Relaxed structures: ZrWS4

Hydrostatic pressure was applied to ZrWS4. The atoms and the lattice relaxed at each pressure.

ZrWS4 (P2/m), at 0.5 GPa, relaxed in rev-vdW-DF2 (VASP):
{"group": "P2/m", "cell": {"a": 5.774, "b": 3.388, "c": 5.899, "beta": 90.23}, "sites": [["S", "2m", 0.2699, 0, 0.32], ["S", "2n", 0.2627, 0.5, 0.8475], ["W", "1a", 0, 0, 0], ["Zr", "1f", 0, 0.5, 0.5]]}

ZrWS4 (P2/m), at 1 GPa, relaxed in rev-vdW-DF2 (VASP):
{"group": "P2/m", "cell": {"a": 5.735, "b": 3.381, "c": 5.887, "beta": 90.23}, "sites": [["S", "2m", 0.272, 0, 0.32], ["S", "2n", 0.2647, 0.5, 0.8473], ["W", "1a", 0, 0, 0], ["Zr", "1f", 0, 0.5, 0.5]]}

ZrWS4 (P2/m), at 1.5 GPa, relaxed in rev-vdW-DF2 (VASP):
{"group": "P2/m", "cell": {"a": 5.702, "b": 3.374, "c": 5.876, "beta": 90.23}, "sites": [["S", "2m", 0.2739, 0, 0.32], ["S", "2n", 0.2665, 0.5, 0.8472], ["W", "1a", 0, 0, 0], ["Zr", "1f", 0, 0.5, 0.5]]}
